Relaxed structures from a DFT study of La on Cd's site in CdS (P63mc)

They can include metastable forms and reference structures, such as a clean host or a free molecule. Learned potentials proposed many of the starting structures, and made any amorphous part.

A periodic cell (Cd23LaS24, charge +1), relaxed in r2SCAN+rVV10:
48
Lattice="8.2872 0 -6.7361 -4.1436 7.1769 -6.7361 4.1436 7.1769 6.7361" pbc="T T T"
S 2.139 8.36 -7.657
S 6.184 8.433 -7.658
S 4.153 4.783 -7.58
Cd 2.092 6.01 -6.76
Cd 8.241 9.566 -6.76
Cd 6.123 6.105 -6.724
Cd 0.153 9.573 -6.722
Cd 4.141 9.563 -6.722
Cd 6.137 13.008 -6.723
S 8.298 2.397 -4.45
S 4.187 2.434 -4.221
S -2.111 5.997 -4.221
S 2.114 6.038 -4.221
S 6.224 6.018 -4.206
S 0.035 9.56 -4.204
S 4.151 9.579 -4.201
S 8.231 9.579 -4.222
S 6.2 13.149 -4.206
Cd 6.273 1.21 -3.456
Cd 8.28 4.747 -3.455
Cd -2.092 8.413 -3.457
Cd 4.162 4.819 -3.377
Cd 0.014 4.939 -3.434
Cd 10.231 8.304 -3.439
Cd 0.029 11.946 -3.374
Cd 8.271 11.96 -3.375
Cd 2.107 8.405 -3.308
Cd 6.188 8.388 -3.307
Cd 4.164 11.937 -3.309
S 2.337 1.041 -0.883
S 8.233 4.722 -0.921
S -0.01 5.089 -0.888
S 10.07 8.2 -0.896
S 4.132 4.762 -0.848
S 6.118 8.348 -0.767
S 2.095 8.451 -0.767
S 4.196 11.895 -0.768
S -0.018 11.966 -0.843
La -0.016 2.382 -0.554
Cd 6.22 5.935 -0.02
Cd 2.156 6.063 0.001
Cd 8.153 9.595 0.005
Cd 2.096 13.028 0.004
Cd 4.137 9.567 0.205
S 2.094 5.936 2.513
S 6.248 5.932 2.518
S 4.148 9.573 2.843
Cd 6.353 8.301 3.306

A periodic cell (Cd23LaS24, charge -1), relaxed in r2SCAN+rVV10:
48
Lattice="8.2872 0 -6.7361 -4.1436 7.1769 -6.7361 4.1436 7.1769 6.7361" pbc="T T T"
Cd 6.133 8.474 -10.153
S 4.197 4.722 -7.605
S 2.127 8.297 -7.623
S 6.27 8.426 -7.627
Cd 2.079 5.908 -6.82
Cd 6.177 6.046 -6.789
Cd 0.067 9.509 -6.786
Cd 4.152 9.535 -6.819
Cd 6.184 12.909 -6.63
S 8.181 2.412 -4.252
S 6.146 5.923 -4.275
S 2.093 6.01 -4.263
S -2.144 6.092 -4.262
S 4.102 9.601 -4.308
S 8.257 9.559 -4.345
S 4.038 2.376 -4.152
S -0.023 9.58 -4.243
S 6.204 13.071 -4.115
Cd 6.161 8.358 -3.608
Cd 6.105 1.156 -3.428
Cd 8.257 4.814 -3.442
Cd 2.074 8.391 -3.411
Cd 8.33 11.898 -3.399
Cd 0.065 11.977 -3.388
Cd 4.101 4.745 -3.35
Cd -0.033 5.129 -3.299
Cd 4.098 11.923 -3.266
S -0.463 2.677 -3.108
Cd 10.039 8.259 -3.149
S 2.396 0.992 -1.151
S 6.385 8.238 -1.145
S 8.271 4.713 -0.913
S 2.298 8.536 -0.903
S 4.174 4.762 -0.813
S 4.217 11.751 -0.755
S 0.045 11.976 -0.846
S 0.16 5.213 -0.726
S 10.177 8.138 -0.596
La 0.153 2.414 -0.395
Cd 0.145 9.546 -0.136
Cd 2.205 13.094 -0.063
Cd 6.265 5.993 -0.003
Cd 2.318 6.246 0.071
Cd 8.162 9.539 0.07
Cd 4.481 9.368 0.293
S 6.258 5.981 2.527
S 2.103 5.993 2.585
Cd 5.731 8.559 2.566

A periodic cell (Cd23LaS24, charge +1), relaxed in r2SCAN+rVV10:
48
Lattice="8.2872 0 -6.7361 -4.1436 7.1769 -6.7361 4.1436 7.1769 6.7361" pbc="T T T"
S 2.113 8.329 -7.659
S 6.169 8.409 -7.66
S 4.121 4.759 -7.596
Cd 2.055 5.977 -6.771
Cd 8.223 9.554 -6.771
Cd 6.091 6.079 -6.738
Cd 4.119 9.532 -6.735
Cd 0.129 9.55 -6.735
Cd 6.095 12.984 -6.733
S 8.282 2.367 -4.394
S 4.173 2.409 -4.246
S -2.141 5.966 -4.242
S 2.086 6.013 -4.236
S 6.196 5.987 -4.222
S 0.011 9.538 -4.218
S 4.133 9.549 -4.217
S 8.209 9.559 -4.238
S 6.169 13.128 -4.218
Cd -0.013 4.894 -3.469
Cd 10.225 8.29 -3.48
Cd 6.236 1.177 -3.446
Cd 8.253 4.742 -3.45
Cd 4.13 4.789 -3.398
Cd -2.088 8.367 -3.449
Cd -0.009 11.925 -3.388
Cd 8.239 11.937 -3.39
Cd 2.085 8.383 -3.329
Cd 6.171 8.357 -3.328
Cd 4.135 11.908 -3.33
S 2.33 1.004 -0.918
S 4.091 4.734 -0.869
S 8.195 4.695 -0.925
S -0.046 5.061 -0.916
S 10.043 8.171 -0.931
S -0.054 11.954 -0.858
S 6.092 8.316 -0.792
S 2.07 8.436 -0.792
S 4.171 11.856 -0.793
La -0.033 2.345 -0.479
Cd 6.178 5.907 -0.037
Cd 2.119 6.048 -0.027
Cd 8.125 9.568 -0.024
Cd 2.075 12.993 -0.02
Cd 4.118 9.533 0.188
S 2.062 5.911 2.488
S 6.216 5.896 2.497
S 4.136 9.542 2.797
Cd 6.334 8.273 3.265

A periodic cell (Cd23LaS24, charge +1), relaxed in r2SCAN+rVV10:
48
Lattice="8.2872 0 -6.7361 -4.1436 7.1769 -6.7361 4.1436 7.1769 6.7361" pbc="T T T"
Cd 4.127 4.798 -10.09
S 4.138 4.782 -7.56
S 2.114 8.353 -7.589
S 6.196 8.419 -7.593
Cd 2.071 5.989 -6.725
Cd 6.125 6.073 -6.697
Cd 0.111 9.573 -6.702
Cd 4.139 9.562 -6.712
Cd 8.257 9.586 -6.735
Cd 6.133 13.029 -6.711
S 8.291 2.399 -4.259
S 4.183 2.43 -4.221
S -2.112 6.006 -4.21
S 2.093 6.032 -4.195
S 6.211 6.011 -4.182
S 0.023 9.576 -4.185
S 4.151 9.587 -4.191
S 8.245 9.596 -4.203
S 6.203 13.164 -4.193
Cd 10.277 8.333 -3.46
Cd 6.224 1.199 -3.37
Cd 4.143 4.809 -3.365
Cd 8.28 4.801 -3.389
Cd -0.001 4.897 -3.43
Cd -2.05 8.393 -3.376
Cd 0.013 11.967 -3.366
Cd 2.102 8.412 -3.321
Cd 6.198 8.396 -3.323
Cd 4.154 11.956 -3.327
S 2.292 1.068 -0.891
S 8.221 4.736 -0.868
S -0.029 5.031 -0.881
S 10.097 8.215 -0.913
S 4.108 4.758 -0.836
S 6.125 8.343 -0.787
S 2.08 8.441 -0.784
S 4.174 11.915 -0.788
S -0.028 11.977 -0.833
La -0.034 2.367 -0.301
Cd 6.184 5.942 -0.005
Cd 2.121 6.06 -0.008
Cd 8.16 9.579 -0.002
Cd 2.087 13.046 0.011
Cd 4.134 9.572 0.143
S 2.081 5.951 2.509
S 6.231 5.952 2.529
S 4.15 9.579 2.736
Cd 6.314 8.334 3.297

A periodic cell (Cd47LaS48, charge +1), relaxed in r2SCAN+rVV10:
96
Lattice="0 0 13.4722 12.4308 7.1769 0 0 14.3539 0" pbc="T T T"
Cd 2.131 6.075 0.021
Cd 4.121 9.562 0.021
Cd 8.15 9.567 0.025
Cd 2.113 13.033 0.026
Cd 10.272 13.255 0.032
Cd 4.266 16.744 0.03
Cd 8.275 16.733 0.012
Cd 10.282 20.205 0.031
S 0.001 2.389 2.473
S 4.141 2.392 2.549
S 2.065 5.973 2.543
S 6.218 5.982 2.522
S 10.359 5.988 2.548
S 0 9.565 2.52
S 4.141 9.569 2.542
S 8.301 9.562 2.544
S 2.067 13.17 2.546
S 6.211 13.153 2.522
S 8.289 16.746 2.536
S 10.36 13.148 2.55
Cd 2.077 1.201 3.398
Cd -0.001 4.784 3.393
Cd 4.153 4.796 3.364
Cd 8.278 4.782 3.368
Cd 2.067 8.375 3.367
Cd 6.214 8.37 3.36
Cd 10.363 8.371 3.403
Cd 0.001 11.949 3.359
Cd 4.144 11.961 3.367
Cd 8.271 11.958 3.365
Cd 6.226 15.539 3.365
Cd 10.363 15.556 3.365
S 2.042 1.214 5.934
S -0.001 4.749 5.931
S 4.143 4.787 5.89
S 8.274 4.784 5.894
S 2.065 8.377 5.894
S 6.21 8.366 5.889
S 10.388 8.391 5.938
S 0 11.959 5.884
S 4.147 11.962 5.894
S 8.283 11.957 5.89
S 6.219 15.538 5.891
S 10.363 15.555 5.891
Cd 2.074 5.987 6.699
Cd 6.208 5.982 6.728
Cd 4.143 9.567 6.712
Cd 8.272 9.566 6.702
Cd 2.073 13.15 6.696
Cd 6.217 13.151 6.726
Cd 10.351 13.162 6.691
Cd 4.157 16.748 6.691
Cd 8.287 16.744 6.71
Cd 12.429 16.751 6.723
Cd 10.354 20.322 6.688
Cd 0.002 2.393 6.872
S 4.18 2.414 9.231
S 2.106 5.995 9.239
S 4.144 9.566 9.243
S 8.248 9.588 9.24
S 2.066 13.116 9.235
S 10.321 13.17 9.231
S 8.287 16.743 9.243
S 10.361 20.289 9.229
S 6.218 5.986 9.263
S -0.001 9.562 9.259
S 6.208 13.156 9.262
S 0 2.389 9.479
Cd 10.259 8.311 9.998
Cd 12.428 12.076 10.015
Cd 2.177 15.492 10.008
Cd 4.159 4.79 10.096
Cd 2.077 8.387 10.076
Cd 6.197 8.37 10.095
Cd 4.149 11.945 10.078
Cd 8.273 11.968 10.095
Cd 6.232 15.545 10.077
Cd 10.353 15.559 10.075
Cd 8.277 19.125 10.073
Cd 12.429 19.121 10.094
S 4.103 4.756 12.637
S 10.111 8.223 12.562
S 6.147 8.338 12.626
S 2.057 8.421 12.613
S 4.178 11.92 12.615
S 8.305 11.934 12.637
S 12.415 12.212 12.576
S 2.297 15.408 12.57
S 6.256 15.507 12.613
S 10.345 15.597 12.612
S 8.222 19.095 12.611
S 12.415 19.166 12.636
La 12.413 9.55 13.153
Cd 6.185 5.959 13.469
Cd 6.22 13.132 13.468
Cd 12.416 16.759 13.465

A periodic cell (Cd47LaS48, charge +1), relaxed in r2SCAN+rVV10:
96
Lattice="0 0 13.4722 12.4308 7.1769 0 0 14.3539 0" pbc="T T T"
Cd 2.133 6.083 0.049
Cd 4.131 9.56 0.033
Cd 10.274 13.261 0.05
Cd 8.276 16.741 0.016
Cd 4.269 16.751 0.05
Cd 8.148 9.575 0.05
Cd 2.119 13.03 0.052
Cd 10.288 20.212 0.051
S 12.429 9.566 2.397
S 6.215 5.982 2.515
S -0.001 9.563 2.516
S 6.207 13.157 2.516
S 8.286 16.744 2.542
S 4.132 2.387 2.567
S 2.059 5.972 2.566
S 10.357 5.989 2.567
S 4.141 9.566 2.554
S 8.296 9.562 2.566
S 10.364 13.148 2.567
S 2.068 13.167 2.567
Cd 2.042 1.212 3.394
Cd 4.158 4.794 3.365
Cd 8.273 4.782 3.367
Cd 2.062 8.378 3.374
Cd 6.211 8.361 3.373
Cd 10.387 8.388 3.395
Cd 12.428 11.925 3.394
Cd 4.15 11.961 3.373
Cd 8.264 11.97 3.365
Cd 6.22 15.54 3.367
Cd 10.363 15.556 3.366
Cd 12.428 19.117 3.365
S 2.026 1.216 5.938
S 4.141 4.788 5.893
S 8.265 4.785 5.896
S 2.058 8.38 5.902
S 6.205 8.358 5.901
S 10.395 8.395 5.939
S 12.426 11.91 5.939
S 4.149 11.959 5.901
S 8.273 11.961 5.893
S 6.215 15.533 5.896
S 10.364 15.558 5.896
S 12.425 19.129 5.893
Cd 2.07 5.987 6.696
Cd 6.202 5.975 6.749
Cd 4.138 9.565 6.72
Cd 8.272 9.566 6.693
Cd 2.07 13.146 6.693
Cd 6.213 13.151 6.748
Cd 10.347 13.163 6.681
Cd 4.15 16.745 6.682
Cd 8.282 16.743 6.708
Cd 12.425 16.75 6.748
Cd 10.347 20.322 6.681
Cd 12.427 9.565 6.918
S 4.179 2.419 9.225
S 2.11 5.999 9.235
S 8.247 9.595 9.232
S 2.063 13.107 9.232
S 10.315 13.173 9.224
S 8.286 16.743 9.24
S 10.36 20.286 9.225
S 6.218 5.984 9.281
S 4.142 9.566 9.251
S 6.203 13.159 9.28
S 12.429 16.737 9.28
S 0 2.388 9.542
Cd 10.236 8.3 10.012
Cd 12.426 12.098 10.016
Cd 2.194 15.477 10.014
Cd 4.154 4.789 10.11
Cd 2.081 8.381 10.093
Cd 6.201 8.378 10.094
Cd 4.141 11.944 10.093
Cd 8.272 11.971 10.107
Cd 6.226 15.556 10.079
Cd 10.345 15.554 10.08
Cd 8.283 19.121 10.08
Cd 12.424 19.122 10.11
S 4.104 4.762 12.647
S 10.094 8.221 12.573
S 6.153 8.347 12.627
S 2.066 8.426 12.627
S 4.18 11.916 12.627
S 8.307 11.941 12.645
S 12.418 12.248 12.578
S 2.326 15.392 12.575
S 6.258 15.521 12.614
S 10.342 15.6 12.615
S 8.232 19.101 12.615
S 12.418 19.17 12.647
La 12.427 9.559 13.043
Cd 6.19 5.965 13.458
Cd 6.221 13.143 13.458
Cd 12.416 16.762 13.459

A periodic cell (Cd23LaS24, charge +1), relaxed in r2SCAN+rVV10:
48
Lattice="8.2872 0 -6.7361 -4.1436 7.1769 -6.7361 4.1436 7.1769 6.7361" pbc="T T T"
Cd 4.147 4.795 -10.09
Cd 2.062 8.369 -10.084
S 4.166 4.779 -7.56
S 2.109 8.356 -7.572
S 6.201 8.438 -7.57
Cd 2.099 5.982 -6.731
Cd 6.136 6.093 -6.697
Cd 0.11 9.579 -6.692
Cd 4.13 9.582 -6.72
Cd 8.272 9.595 -6.728
Cd 6.153 13.046 -6.697
S 4.186 2.432 -4.221
S 8.299 2.408 -4.171
S -2.101 6.013 -4.219
S 2.111 6.031 -4.201
S 6.223 6.009 -4.182
S 0.021 9.579 -4.177
S 4.155 9.594 -4.197
S 8.255 9.593 -4.199
S 6.222 13.17 -4.182
Cd 10.292 8.341 -3.454
Cd 4.155 4.81 -3.36
Cd 0.012 4.894 -3.449
Cd 0.017 11.968 -3.352
Cd 8.29 4.832 -3.349
Cd -2.03 8.379 -3.346
Cd 2.107 8.411 -3.335
Cd 6.198 8.397 -3.336
Cd 4.162 11.962 -3.337
S 2.279 1.091 -0.891
S -0.017 5.056 -0.897
S 10.116 8.229 -0.906
S 4.115 4.764 -0.832
S 8.226 4.767 -0.835
S 6.12 8.354 -0.801
S 2.083 8.454 -0.799
S 4.192 11.928 -0.8
S -0.016 11.988 -0.823
La -0.046 2.399 -0.211
Cd 6.178 5.964 0.009
Cd 2.135 6.079 -0.005
Cd 8.155 9.576 -0.005
Cd 2.107 13.064 -0.004
Cd 4.131 9.588 0.132
S 2.088 5.953 2.514
S 6.233 5.959 2.539
S 4.149 9.589 2.711
Cd 6.302 8.348 3.289

A periodic cell (Cd47LaS48, charge +1), relaxed in r2SCAN+rVV10:
96
Lattice="0 0 13.4722 12.4308 7.1769 0 0 14.3539 0" pbc="T T T"
Cd 2.127 6.089 0.023
Cd 4.123 9.57 0.012
Cd 8.146 9.566 0.023
Cd 2.12 13.04 0.021
Cd 10.276 13.263 0.026
Cd 4.261 16.744 0.029
Cd 8.27 16.743 0.01
Cd 10.284 20.219 0.03
S 2.066 5.98 2.545
S 6.216 5.986 2.517
S 4.141 9.572 2.534
S 8.288 9.565 2.543
S 12.426 9.571 2.53
S 2.067 13.164 2.545
S 6.21 13.159 2.516
S 10.358 13.155 2.547
S 8.284 16.748 2.534
S 12.427 16.741 2.515
S 4.14 2.392 2.552
S 10.354 5.985 2.551
Cd 4.156 4.797 3.359
Cd 8.274 4.783 3.362
Cd 2.067 8.382 3.359
Cd 6.206 8.371 3.357
Cd 10.344 8.366 3.416
Cd 4.147 11.963 3.359
Cd 8.269 11.966 3.354
Cd 12.428 11.978 3.413
Cd 2.082 15.546 3.416
Cd 6.222 15.544 3.361
Cd 10.357 15.557 3.357
Cd 12.428 19.121 3.354
S 2.048 1.21 5.946
S 4.143 4.79 5.885
S 8.269 4.786 5.888
S 2.061 8.384 5.886
S 6.203 8.365 5.885
S 10.371 8.386 5.945
S 12.426 11.942 5.945
S 4.148 11.965 5.886
S 8.277 11.963 5.881
S 6.218 15.541 5.887
S 10.357 15.562 5.884
S 12.426 19.134 5.881
Cd 2.082 5.999 6.701
Cd 6.206 5.982 6.728
Cd 4.138 9.572 6.701
Cd 8.259 9.575 6.701
Cd 2.071 13.14 6.7
Cd 6.215 13.155 6.724
Cd 10.337 13.174 6.693
Cd 8.283 16.748 6.709
Cd 4.162 16.754 6.696
Cd 12.424 16.751 6.723
Cd 10.348 20.314 6.694
Cd 12.425 9.572 6.85
S 4.182 2.42 9.233
S 2.111 6.005 9.236
S 4.14 9.571 9.232
S 8.24 9.594 9.236
S 2.065 13.112 9.236
S 10.313 13.181 9.231
S 8.284 16.749 9.238
S 10.356 20.287 9.233
S 6.217 5.987 9.261
S 6.209 13.161 9.258
S 12.425 16.741 9.257
S 12.425 9.571 9.452
Cd 10.259 8.318 9.995
Cd 12.427 12.075 9.998
Cd 2.164 15.499 9.998
Cd 4.158 4.795 10.104
Cd 2.076 8.392 10.073
Cd 6.191 8.375 10.083
Cd 4.15 11.949 10.072
Cd 8.269 11.971 10.099
Cd 6.23 15.55 10.075
Cd 10.347 15.564 10.075
Cd 8.275 19.128 10.079
Cd 12.426 19.119 10.101
S 4.107 4.766 12.643
S 8.223 4.751 12.613
S 10.115 8.234 12.559
S 6.144 8.345 12.617
S 2.056 8.433 12.608
S 4.185 11.926 12.607
S 8.304 11.939 12.638
S 12.415 12.227 12.563
S 2.286 15.416 12.563
S 6.257 15.513 12.61
S 10.34 15.605 12.61
S 12.415 19.166 12.64
La 12.411 9.568 13.21
Cd 6.185 5.97 13.465
Cd 6.225 13.138 13.462
Cd 12.413 16.763 13.461

A periodic cell (Cd23LaS24, charge +1), relaxed in HSE06:
48
Lattice="8.2872 0 -6.7361 -4.1436 7.1769 -6.7361 4.1436 7.1769 6.7361" pbc="T T T"
S 2.139 8.36 -7.657
S 6.184 8.433 -7.658
S 4.153 4.783 -7.58
Cd 2.092 6.01 -6.76
Cd 8.241 9.566 -6.76
Cd 6.123 6.105 -6.724
Cd 0.153 9.573 -6.722
Cd 4.141 9.563 -6.722
Cd 6.137 13.008 -6.723
S 8.298 2.397 -4.45
S 4.187 2.434 -4.221
S -2.111 5.997 -4.221
S 2.114 6.038 -4.221
S 6.224 6.018 -4.206
S 0.035 9.56 -4.204
S 4.151 9.579 -4.201
S 8.231 9.579 -4.222
S 6.2 13.149 -4.206
Cd 6.273 1.21 -3.456
Cd 8.28 4.747 -3.455
Cd -2.092 8.413 -3.457
Cd 4.162 4.819 -3.377
Cd 0.014 4.939 -3.434
Cd 10.231 8.304 -3.439
Cd 0.029 11.946 -3.374
Cd 8.271 11.96 -3.375
Cd 2.107 8.405 -3.308
Cd 6.188 8.388 -3.307
Cd 4.164 11.937 -3.309
S 2.337 1.041 -0.883
S 8.233 4.722 -0.921
S -0.01 5.089 -0.888
S 10.07 8.2 -0.896
S 4.132 4.762 -0.848
S 6.118 8.348 -0.767
S 2.095 8.451 -0.767
S 4.196 11.895 -0.768
S -0.018 11.966 -0.843
La -0.016 2.382 -0.554
Cd 6.22 5.935 -0.02
Cd 2.156 6.063 0.001
Cd 8.153 9.595 0.005
Cd 2.096 13.028 0.004
Cd 4.137 9.567 0.205
S 2.094 5.936 2.513
S 6.248 5.932 2.518
S 4.148 9.573 2.843
Cd 6.353 8.301 3.306

A periodic cell (Cd23LaS24, net moment 1 μB), relaxed in HSE06:
48
Lattice="8.2872 0 -6.7361 -4.1436 7.1769 -6.7361 4.1436 7.1769 6.7361" pbc="T T T"
S 2.143 8.36 -7.679
S 6.179 8.437 -7.677
S 4.14 4.783 -7.581
Cd 2.078 6.018 -6.758
Cd 8.233 9.563 -6.758
Cd 6.101 6.114 -6.729
Cd 0.166 9.57 -6.722
Cd 4.139 9.565 -6.727
Cd 6.118 13.001 -6.728
S 8.306 2.397 -4.487
S 4.197 2.441 -4.223
S -2.115 5.999 -4.216
S 6.223 6.021 -4.213
S 2.123 6.053 -4.222
S 0.047 9.564 -4.205
S 4.159 9.576 -4.209
S 8.229 9.582 -4.221
S 6.197 13.149 -4.213
Cd 6.289 1.214 -3.482
Cd 8.276 4.737 -3.48
Cd -2.089 8.424 -3.478
Cd 4.164 4.825 -3.376
Cd 0.022 4.965 -3.433
Cd 10.22 8.303 -3.434
Cd 0.033 11.948 -3.372
Cd 8.264 11.965 -3.375
Cd 2.117 8.417 -3.291
Cd 6.188 8.386 -3.3
Cd 4.174 11.927 -3.295
S 2.351 1.021 -0.873
S 8.22 4.718 -0.944
S -0.022 5.097 -0.882
S 10.075 8.208 -0.883
S 4.116 4.756 -0.847
S 6.109 8.343 -0.761
S 2.097 8.455 -0.753
S 4.195 11.877 -0.756
S -0.03 11.966 -0.843
La -0.006 2.392 -0.599
Cd 6.212 5.928 -0.022
Cd 2.149 6.065 0.011
Cd 8.14 9.598 0.006
Cd 2.091 13.004 0.012
Cd 4.137 9.56 0.256
S 2.096 5.938 2.521
S 6.259 5.921 2.515
S 4.162 9.573 2.904
Cd 6.386 8.284 3.311

A periodic cell (Cd23LaS24, charge -1), relaxed in HSE06:
48
Lattice="8.2872 0 -6.7361 -4.1436 7.1769 -6.7361 4.1436 7.1769 6.7361" pbc="T T T"
Cd 6.149 8.462 -10.155
S 4.196 4.723 -7.603
S 2.117 8.296 -7.628
S 6.255 8.425 -7.63
Cd 2.083 5.907 -6.81
Cd 6.168 6.048 -6.786
Cd 0.063 9.508 -6.779
Cd 4.14 9.538 -6.824
Cd 6.186 12.925 -6.646
S 8.204 2.411 -4.256
S 6.155 5.924 -4.278
S 2.09 6.017 -4.253
S 4.119 9.594 -4.309
S 8.264 9.559 -4.33
S 4.061 2.389 -4.159
S -2.132 6.078 -4.248
S -0.015 9.582 -4.233
S 6.215 13.076 -4.132
Cd 6.174 8.354 -3.6
Cd 6.12 1.16 -3.438
Cd 8.26 4.808 -3.446
Cd 2.089 8.4 -3.409
Cd 8.335 11.899 -3.399
Cd 0.061 11.981 -3.386
Cd 4.104 4.757 -3.347
Cd -0.028 5.103 -3.295
Cd 4.113 11.927 -3.28
S -0.427 2.66 -3.11
Cd 10.059 8.277 -3.143
S 2.353 1.015 -1.087
S 6.392 8.225 -1.145
S 8.276 4.717 -0.916
S 2.269 8.52 -0.895
S 4.161 4.761 -0.813
S 4.206 11.778 -0.768
S 0.042 11.961 -0.844
S 0.141 5.208 -0.73
S 10.166 8.153 -0.604
La 0.117 2.426 -0.412
Cd 0.129 9.541 -0.119
Cd 2.187 13.097 -0.051
Cd 6.26 5.984 -0.014
Cd 2.3 6.231 0.079
Cd 8.148 9.535 0.067
Cd 4.473 9.374 0.267
S 6.256 5.965 2.519
Cd 5.763 8.55 2.545
S 2.096 6.002 2.589

A periodic cell (Cd23LaS24, charge +1), relaxed in DD-RSH-CAM:
48
Lattice="8.2872 0 -6.7361 -4.1436 7.1769 -6.7361 4.1436 7.1769 6.7361" pbc="T T T"
S 2.14 8.358 -7.659
S 6.185 8.435 -7.661
S 4.16 4.78 -7.579
Cd 2.095 6.008 -6.762
Cd 8.241 9.571 -6.763
Cd 6.127 6.108 -6.724
Cd 0.153 9.57 -6.723
Cd 4.141 9.563 -6.722
Cd 6.133 13.01 -6.723
S 8.296 2.397 -4.437
S 4.19 2.436 -4.227
S -2.116 5.998 -4.225
S 2.121 6.04 -4.224
S 6.224 6.017 -4.206
S 0.034 9.558 -4.204
S 4.151 9.577 -4.2
S 8.224 9.584 -4.225
S 6.197 13.15 -4.206
Cd 6.267 1.207 -3.456
Cd 8.279 4.751 -3.455
Cd 10.22 8.299 -3.455
Cd -2.088 8.41 -3.458
Cd 4.164 4.816 -3.377
Cd 0.016 4.948 -3.448
Cd 0.026 11.943 -3.374
Cd 8.268 11.963 -3.375
Cd 2.106 8.406 -3.305
Cd 6.186 8.386 -3.305
Cd 4.164 11.935 -3.306
S 2.325 1.049 -0.893
S 8.232 4.721 -0.923
S -0.011 5.076 -0.896
S 10.088 8.208 -0.904
S 4.128 4.759 -0.847
S 6.114 8.351 -0.762
S 2.099 8.456 -0.762
S 4.198 11.889 -0.762
S -0.019 11.975 -0.843
La -0.014 2.384 -0.507
Cd 6.22 5.935 -0.024
Cd 2.154 6.063 -0.004
Cd 8.157 9.593 -0.001
Cd 2.099 13.032 -0.001
Cd 4.137 9.567 0.222
S 2.093 5.931 2.508
S 6.247 5.925 2.515
S 4.147 9.572 2.869
Cd 6.361 8.295 3.291

A periodic cell (Cd23LaS24, charge -1), relaxed in DD-RSH-CAM:
48
Lattice="8.2872 0 -6.7361 -4.1436 7.1769 -6.7361 4.1436 7.1769 6.7361" pbc="T T T"
Cd 6.146 8.465 -10.154
S 4.2 4.72 -7.604
S 2.118 8.293 -7.63
S 6.256 8.425 -7.63
Cd 2.086 5.903 -6.812
Cd 6.17 6.047 -6.787
Cd 0.066 9.507 -6.782
Cd 4.139 9.54 -6.827
Cd 6.185 12.923 -6.643
S 8.201 2.413 -4.264
S 6.153 5.923 -4.279
S 2.092 6.017 -4.255
S -2.133 6.083 -4.251
S 4.117 9.596 -4.313
S 8.264 9.558 -4.336
S 4.058 2.387 -4.152
S -0.018 9.581 -4.235
S 6.218 13.072 -4.127
Cd 6.172 8.355 -3.606
Cd 6.121 1.157 -3.441
Cd 8.258 4.808 -3.448
Cd 2.088 8.401 -3.414
Cd 8.34 11.896 -3.4
Cd 0.062 11.98 -3.387
Cd 4.103 4.758 -3.346
Cd -0.029 5.105 -3.296
Cd 4.116 11.925 -3.277
S -0.434 2.661 -3.115
Cd 10.053 8.274 -3.138
S 2.351 1.017 -1.096
S 6.391 8.229 -1.149
S 8.274 4.719 -0.918
S 2.272 8.524 -0.9
S 4.161 4.76 -0.81
S 4.206 11.774 -0.763
S 0.041 11.964 -0.845
S 0.147 5.205 -0.728
S 10.17 8.155 -0.595
La 0.118 2.427 -0.413
Cd 0.13 9.543 -0.124
Cd 2.186 13.097 -0.054
Cd 6.259 5.987 -0.013
Cd 2.304 6.236 0.081
Cd 8.147 9.535 0.072
Cd 4.471 9.373 0.267
S 6.26 5.964 2.523
S 2.096 6.001 2.592
Cd 5.767 8.545 2.575

A periodic cell (Cd23LaS24, net moment 1 μB), relaxed in DD-RSH-CAM:
48
Lattice="8.2872 0 -6.7361 -4.1436 7.1769 -6.7361 4.1436 7.1769 6.7361" pbc="T T T"
S 2.143 8.36 -7.681
S 6.179 8.437 -7.679
S 4.142 4.781 -7.58
Cd 2.079 6.018 -6.76
Cd 8.233 9.564 -6.76
Cd 6.103 6.114 -6.73
Cd 0.165 9.569 -6.722
Cd 4.139 9.565 -6.728
Cd 6.117 13.003 -6.729
S 8.306 2.397 -4.497
S 4.2 2.443 -4.223
S -2.117 6.001 -4.216
S 6.225 6.021 -4.212
S 2.126 6.055 -4.223
S 0.047 9.562 -4.205
S 4.159 9.576 -4.209
S 8.226 9.583 -4.222
S 6.195 13.15 -4.213
Cd 6.292 1.216 -3.484
Cd 8.275 4.734 -3.482
Cd -2.091 8.426 -3.481
Cd 4.165 4.825 -3.376
Cd 0.022 4.968 -3.438
Cd 10.217 8.301 -3.439
Cd 0.033 11.947 -3.372
Cd 8.263 11.966 -3.375
Cd 2.117 8.418 -3.289
Cd 6.188 8.386 -3.298
Cd 4.174 11.926 -3.293
S 2.344 1.026 -0.873
S 8.22 4.717 -0.947
S -0.022 5.089 -0.883
S 10.083 8.212 -0.884
S 4.114 4.755 -0.847
S 6.105 8.344 -0.758
S 4.196 11.874 -0.753
S -0.031 11.969 -0.843
S 2.099 8.457 -0.749
La -0.007 2.393 -0.586
Cd 6.211 5.927 -0.024
Cd 2.147 6.065 0.01
Cd 8.142 9.596 0.005
Cd 2.092 13.006 0.011
Cd 4.137 9.559 0.267
S 2.096 5.934 2.521
S 6.26 5.918 2.513
S 4.162 9.573 2.919
Cd 6.389 8.282 3.308
